Relaxed structures: Sr2Pd4Zn5

In Sr2Pd4Zn5, one Zn atom in 15 (site 3 of 3) was replaced by Mg, Cd or In. All runs used one cell of 33 atoms, in which the atoms and the lattice relaxed.

Sr2Pd4Zn5 (Fmmm), relaxed in r2SCAN:
{"group": "Fmmm", "cell": {"a": 5.514, "b": 9.793, "c": 15.889}, "sites": [["Pd", "16m", 0, 0.163, 0.1253], ["Sr", "8i", 0, 0, 0.3549], ["Zn", "4a", 0, 0, 0], ["Zn", "8e", 0.25, 0.25, 0], ["Zn", "8f", 0.25, 0.25, 0.25]]}

Sr2Pd4Zn5 (Fmmm), relaxed in PBEsol:
{"group": "Fmmm", "cell": {"a": 5.469, "b": 9.629, "c": 15.896}, "sites": [["Pd", "16m", 0, 0.163, 0.1256], ["Sr", "8i", 0, 0, 0.3556], ["Zn", "4a", 0, 0, 0], ["Zn", "8e", 0.25, 0.25, 0], ["Zn", "8f", 0.25, 0.25, 0.25]]}

Sr2Pd4Zn5 (Fmmm), relaxed in r2SCAN+rVV10:
{"group": "Fmmm", "cell": {"a": 5.479, "b": 9.71, "c": 15.862}, "sites": [["Pd", "16m", 0, 0.1625, 0.1255], ["Sr", "8i", 0, 0, 0.3552], ["Zn", "4a", 0, 0, 0], ["Zn", "8e", 0.25, 0.25, 0], ["Zn", "8f", 0.25, 0.25, 0.25]]}

Sr2Pd4Zn5 (Fmmm), relaxed in HSE06:
{"group": "Fmmm", "cell": {"a": 5.577, "b": 9.859, "c": 16.038}, "sites": [["Pd", "16m", 0, 0.1645, 0.125], ["Sr", "8i", 0, 0, 0.3549], ["Zn", "4a", 0, 0, 0], ["Zn", "8e", 0.25, 0.25, 0], ["Zn", "8f", 0.25, 0.25, 0.25]]}

Sr2Pd4Zn5 (Fmmm), relaxed in HISS:
{"group": "Fmmm", "cell": {"a": 5.554, "b": 9.842, "c": 16.073}, "sites": [["Pd", "16m", 0, 0.1655, 0.1247], ["Sr", "8i", 0, 0, 0.3553], ["Zn", "4a", 0, 0, 0], ["Zn", "8e", 0.25, 0.25, 0], ["Zn", "8f", 0.25, 0.25, 0.25]]}

Mg substituting for Zn (site 3 of 3) in Sr2Pd4Zn5 (Fmmm), 1 in 15, relaxed in r2SCAN:
{"group": "F222", "cell": {"a": 9.813, "b": 15.94, "c": 16.605}, "sites": [["Mg", "4c", 0.25, 0.25, 0.25], ["Pd", "16k", 0.1616, 0.1242, 0.1637], ["Pd", "16k", 0.1631, 0.1248, 0.8328], ["Pd", "16k", 0.1637, 0.1249, 0.4999], ["Sr", "8f", 0, 0.1456, 0], ["Sr", "16k", 0.0032, 0.1419, 0.6652], ["Zn", "4b", 0, 0, 0.5], ["Zn", "4d", 0.25, 0.25, 0.75], ["Zn", "8g", 0, 0, 0.1675], ["Zn", "8h", 0.25, 0.25, 0.0815], ["Zn", "8h", 0.25, 0.25, 0.5838], ["Zn", "8i", 0.25, 0.0016, 0.25], ["Zn", "16k", 0.2492, 0.0008, 0.5831]]}

Mg substituting for Zn (site 3 of 3) in Sr2Pd4Zn5 (Fmmm), 1 in 15, relaxed in PBEsol:
{"group": "F222", "cell": {"a": 9.635, "b": 15.959, "c": 16.477}, "sites": [["Mg", "4c", 0.25, 0.25, 0.25], ["Pd", "16k", 0.1618, 0.1244, 0.1634], ["Pd", "16k", 0.163, 0.1252, 0.8328], ["Pd", "16k", 0.1638, 0.1252, 0.4999], ["Sr", "8f", 0, 0.1447, 0], ["Sr", "16k", 0.003, 0.1408, 0.6653], ["Zn", "4b", 0, 0, 0.5], ["Zn", "4d", 0.25, 0.25, 0.75], ["Zn", "8g", 0, 0, 0.1678], ["Zn", "8h", 0.25, 0.25, 0.0814], ["Zn", "8h", 0.25, 0.25, 0.5839], ["Zn", "8i", 0.25, 0.0014, 0.25], ["Zn", "16k", 0.2493, 0.0009, 0.5831]]}

Mg substituting for Zn (site 3 of 3) in Sr2Pd4Zn5 (Fmmm), 1 in 15, relaxed in r2SCAN+rVV10:
{"group": "F222", "cell": {"a": 9.727, "b": 15.914, "c": 16.506}, "sites": [["Mg", "4c", 0.25, 0.25, 0.25], ["Pd", "16k", 0.1612, 0.1245, 0.1637], ["Pd", "16k", 0.1625, 0.1251, 0.8328], ["Pd", "16k", 0.1632, 0.1251, 0.4999], ["Sr", "8f", 0, 0.1452, 0], ["Sr", "16k", 0.0031, 0.1415, 0.6653], ["Zn", "4b", 0, 0, 0.5], ["Zn", "4d", 0.25, 0.25, 0.75], ["Zn", "8g", 0, 0, 0.1677], ["Zn", "8h", 0.25, 0.25, 0.0814], ["Zn", "8h", 0.25, 0.25, 0.5839], ["Zn", "8i", 0.25, 0.0015, 0.25], ["Zn", "16k", 0.2492, 0.0008, 0.5831]]}

Mg substituting for Zn (site 3 of 3) in Sr2Pd4Zn5 (Fmmm), 1 in 15, relaxed in HSE06:
{"group": "F222", "cell": {"a": 9.875, "b": 16.082, "c": 16.799}, "sites": [["Mg", "4c", 0.25, 0.25, 0.25], ["Pd", "16k", 0.1632, 0.1244, 0.1641], ["Pd", "16k", 0.1645, 0.1246, 0.8328], ["Pd", "16k", 0.1654, 0.1245, 0.5], ["Sr", "8f", 0, 0.1452, 0], ["Sr", "16k", 0.0031, 0.1422, 0.6651], ["Zn", "4b", 0, 0, 0.5], ["Zn", "4d", 0.25, 0.25, 0.75], ["Zn", "8g", 0, 0, 0.1676], ["Zn", "8h", 0.25, 0.25, 0.0814], ["Zn", "8h", 0.25, 0.25, 0.5838], ["Zn", "8i", 0.25, 0.0014, 0.25], ["Zn", "16k", 0.2497, 0.0006, 0.5832]]}

Mg substituting for Zn (site 3 of 3) in Sr2Pd4Zn5 (Fmmm), 1 in 15, relaxed in HISS:
{"group": "F222", "cell": {"a": 9.858, "b": 16.118, "c": 16.734}, "sites": [["Mg", "4c", 0.25, 0.25, 0.25], ["Pd", "16k", 0.1643, 0.1241, 0.1641], ["Pd", "16k", 0.1655, 0.1243, 0.8328], ["Pd", "16k", 0.1664, 0.1242, 0.5], ["Sr", "8f", 0, 0.1448, 0], ["Sr", "16k", 0.0031, 0.1419, 0.6651], ["Zn", "4b", 0, 0, 0.5], ["Zn", "4d", 0.25, 0.25, 0.75], ["Zn", "8g", 0, 0, 0.1676], ["Zn", "8h", 0.25, 0.25, 0.081], ["Zn", "8h", 0.25, 0.25, 0.5839], ["Zn", "8i", 0.25, 0.0014, 0.25], ["Zn", "16k", 0.2497, 0.0006, 0.5832]]}

Cd substituting for Zn (site 3 of 3) in Sr2Pd4Zn5 (Fmmm), 1 in 15, relaxed in r2SCAN:
{"group": "F222", "cell": {"a": 9.787, "b": 16.035, "c": 16.618}, "sites": [["Cd", "4c", 0.25, 0.25, 0.25], ["Pd", "16k", 0.162, 0.1212, 0.1605], ["Pd", "16k", 0.1626, 0.1256, 0.4997], ["Pd", "16k", 0.165, 0.1245, 0.8329], ["Sr", "8f", 0, 0.1453, 0], ["Sr", "16k", 0.0017, 0.1419, 0.6664], ["Zn", "4b", 0, 0, 0.5], ["Zn", "4d", 0.25, 0.25, 0.75], ["Zn", "8g", 0, 0, 0.1663], ["Zn", "8h", 0.25, 0.25, 0.0811], ["Zn", "8h", 0.25, 0.25, 0.5841], ["Zn", "8i", 0.25, 0.0012, 0.25], ["Zn", "16k", 0.2472, 0.0018, 0.5821]]}

Cd substituting for Zn (site 3 of 3) in Sr2Pd4Zn5 (Fmmm), 1 in 15, relaxed in PBEsol:
{"group": "F222", "cell": {"a": 9.616, "b": 16.054, "c": 16.472}, "sites": [["Cd", "4c", 0.25, 0.25, 0.25], ["Pd", "16k", 0.1622, 0.1217, 0.1607], ["Pd", "16k", 0.1628, 0.1258, 0.4998], ["Pd", "16k", 0.1649, 0.1249, 0.8329], ["Sr", "8f", 0, 0.1446, 0], ["Sr", "16k", 0.0014, 0.1409, 0.6665], ["Zn", "4b", 0, 0, 0.5], ["Zn", "4d", 0.25, 0.25, 0.75], ["Zn", "8g", 0, 0, 0.1662], ["Zn", "8h", 0.25, 0.25, 0.0812], ["Zn", "8h", 0.25, 0.25, 0.5841], ["Zn", "8i", 0.25, 0.0011, 0.25], ["Zn", "16k", 0.2475, 0.0017, 0.5822]]}

Cd substituting for Zn (site 3 of 3) in Sr2Pd4Zn5 (Fmmm), 1 in 15, relaxed in r2SCAN+rVV10:
{"group": "F222", "cell": {"a": 9.701, "b": 16.014, "c": 16.509}, "sites": [["Cd", "4c", 0.25, 0.25, 0.25], ["Pd", "16k", 0.1616, 0.1215, 0.1605], ["Pd", "16k", 0.1622, 0.1258, 0.4998], ["Pd", "16k", 0.1644, 0.1248, 0.8329], ["Sr", "8f", 0, 0.1451, 0], ["Sr", "16k", 0.0015, 0.1416, 0.6665], ["Zn", "4b", 0, 0, 0.5], ["Zn", "4d", 0.25, 0.25, 0.75], ["Zn", "8g", 0, 0, 0.1664], ["Zn", "8h", 0.25, 0.25, 0.081], ["Zn", "8h", 0.25, 0.25, 0.5842], ["Zn", "8i", 0.25, 0.0012, 0.25], ["Zn", "16k", 0.2471, 0.0017, 0.5822]]}

Cd substituting for Zn (site 3 of 3) in Sr2Pd4Zn5 (Fmmm), 1 in 15, relaxed in HSE06:
{"group": "F222", "cell": {"a": 9.849, "b": 16.196, "c": 16.802}, "sites": [["Cd", "4c", 0.25, 0.25, 0.25], ["Pd", "16k", 0.1636, 0.121, 0.161], ["Pd", "16k", 0.1646, 0.1252, 0.4998], ["Pd", "16k", 0.1665, 0.1244, 0.8329], ["Sr", "8f", 0, 0.1449, 0], ["Sr", "16k", 0.0016, 0.1419, 0.6663], ["Zn", "4b", 0, 0, 0.5], ["Zn", "4d", 0.25, 0.25, 0.75], ["Zn", "8g", 0, 0, 0.1658], ["Zn", "8h", 0.25, 0.25, 0.0815], ["Zn", "8h", 0.25, 0.25, 0.5839], ["Zn", "8i", 0.25, 0.001, 0.25], ["Zn", "16k", 0.2479, 0.0017, 0.5822]]}

Cd substituting for Zn (site 3 of 3) in Sr2Pd4Zn5 (Fmmm), 1 in 15, relaxed in HISS:
{"group": "F222", "cell": {"a": 9.834, "b": 16.232, "c": 16.729}, "sites": [["Cd", "4c", 0.25, 0.25, 0.25], ["Pd", "16k", 0.1646, 0.1207, 0.1612], ["Pd", "16k", 0.1656, 0.125, 0.4998], ["Pd", "16k", 0.1675, 0.1241, 0.8329], ["Sr", "8f", 0, 0.1445, 0], ["Sr", "16k", 0.0016, 0.1416, 0.6663], ["Zn", "4b", 0, 0, 0.5], ["Zn", "4d", 0.25, 0.25, 0.75], ["Zn", "8g", 0, 0, 0.1658], ["Zn", "8h", 0.25, 0.25, 0.0814], ["Zn", "8h", 0.25, 0.25, 0.584], ["Zn", "8i", 0.25, 0.0009, 0.25], ["Zn", "16k", 0.2478, 0.0016, 0.5822]]}

In substituting for Zn (site 3 of 3) in Sr2Pd4Zn5 (Fmmm), 1 in 15, relaxed in r2SCAN:
{"group": "F222", "cell": {"a": 9.842, "b": 16.052, "c": 16.547}, "sites": [["In", "4c", 0.25, 0.25, 0.25], ["Pd", "16k", 0.1604, 0.122, 0.1624], ["Pd", "16k", 0.1631, 0.1249, 0.5], ["Pd", "16k", 0.1651, 0.1243, 0.8329], ["Sr", "8f", 0, 0.1459, 0], ["Sr", "16k", 0.0032, 0.1419, 0.6656], ["Zn", "4b", 0, 0, 0.5], ["Zn", "4d", 0.25, 0.25, 0.75], ["Zn", "8g", 0, 0, 0.1657], ["Zn", "8h", 0.25, 0.25, 0.0798], ["Zn", "8h", 0.25, 0.25, 0.584], ["Zn", "8i", 0.25, 0.0012, 0.25], ["Zn", "16k", 0.2493, 0.0009, 0.5822]]}

In substituting for Zn (site 3 of 3) in Sr2Pd4Zn5 (Fmmm), 1 in 15, relaxed in PBEsol:
{"group": "F222", "cell": {"a": 9.651, "b": 16.085, "c": 16.415}, "sites": [["In", "4c", 0.25, 0.25, 0.25], ["Pd", "16k", 0.1606, 0.1226, 0.1623], ["Pd", "16k", 0.1635, 0.1251, 0.5], ["Pd", "16k", 0.1647, 0.1248, 0.8329], ["Sr", "8f", 0, 0.145, 0], ["Sr", "16k", 0.0029, 0.1407, 0.6656], ["Zn", "4b", 0, 0, 0.5], ["Zn", "4d", 0.25, 0.25, 0.75], ["Zn", "8g", 0, 0, 0.1657], ["Zn", "8h", 0.25, 0.25, 0.0798], ["Zn", "8h", 0.25, 0.25, 0.5841], ["Zn", "8i", 0.25, 0.0012, 0.25], ["Zn", "16k", 0.2496, 0.001, 0.5823]]}

In substituting for Zn (site 3 of 3) in Sr2Pd4Zn5 (Fmmm), 1 in 15, relaxed in r2SCAN+rVV10:
{"group": "F222", "cell": {"a": 9.745, "b": 16.044, "c": 16.438}, "sites": [["In", "4c", 0.25, 0.25, 0.25], ["Pd", "16k", 0.1601, 0.1223, 0.1624], ["Pd", "16k", 0.1628, 0.1251, 0.5], ["Pd", "16k", 0.1646, 0.1246, 0.8329], ["Sr", "8f", 0, 0.1456, 0], ["Sr", "16k", 0.003, 0.1414, 0.6656], ["Zn", "4b", 0, 0, 0.5], ["Zn", "4d", 0.25, 0.25, 0.75], ["Zn", "8g", 0, 0, 0.1656], ["Zn", "8h", 0.25, 0.25, 0.0798], ["Zn", "8h", 0.25, 0.25, 0.584], ["Zn", "8i", 0.25, 0.0012, 0.25], ["Zn", "16k", 0.2494, 0.001, 0.5822]]}

In substituting for Zn (site 3 of 3) in Sr2Pd4Zn5 (Fmmm), 1 in 15, relaxed in HSE06:
{"group": "F222", "cell": {"a": 9.909, "b": 16.19, "c": 16.731}, "sites": [["In", "4c", 0.25, 0.25, 0.25], ["Pd", "16k", 0.162, 0.1221, 0.1632], ["Pd", "16k", 0.1647, 0.1246, 0.5], ["Pd", "16k", 0.1663, 0.1242, 0.833], ["Sr", "8f", 0, 0.1455, 0], ["Sr", "16k", 0.0031, 0.142, 0.6655], ["Zn", "4b", 0, 0, 0.5], ["Zn", "4d", 0.25, 0.25, 0.75], ["Zn", "8g", 0, 0, 0.1654], ["Zn", "8h", 0.25, 0.25, 0.0803], ["Zn", "8h", 0.25, 0.25, 0.5838], ["Zn", "8i", 0.25, 0.0009, 0.25], ["Zn", "16k", 0.2499, 0.0008, 0.5823]]}

In substituting for Zn (site 3 of 3) in Sr2Pd4Zn5 (Fmmm), 1 in 15, relaxed in HISS:
{"group": "F222", "cell": {"a": 9.895, "b": 16.217, "c": 16.664}, "sites": [["In", "4c", 0.25, 0.25, 0.25], ["Pd", "16k", 0.1631, 0.1218, 0.1635], ["Pd", "16k", 0.1656, 0.1244, 0.5001], ["Pd", "16k", 0.1672, 0.124, 0.833], ["Sr", "8f", 0, 0.1451, 0], ["Sr", "16k", 0.0031, 0.1417, 0.6654], ["Zn", "4b", 0, 0, 0.5], ["Zn", "4d", 0.25, 0.25, 0.75], ["Zn", "8g", 0, 0, 0.1653], ["Zn", "8h", 0.25, 0.25, 0.0803], ["Zn", "8h", 0.25, 0.25, 0.5837], ["Zn", "8i", 0.25, 0.0008, 0.25], ["Zn", "16k", 0.25, 0.0007, 0.5822]]}
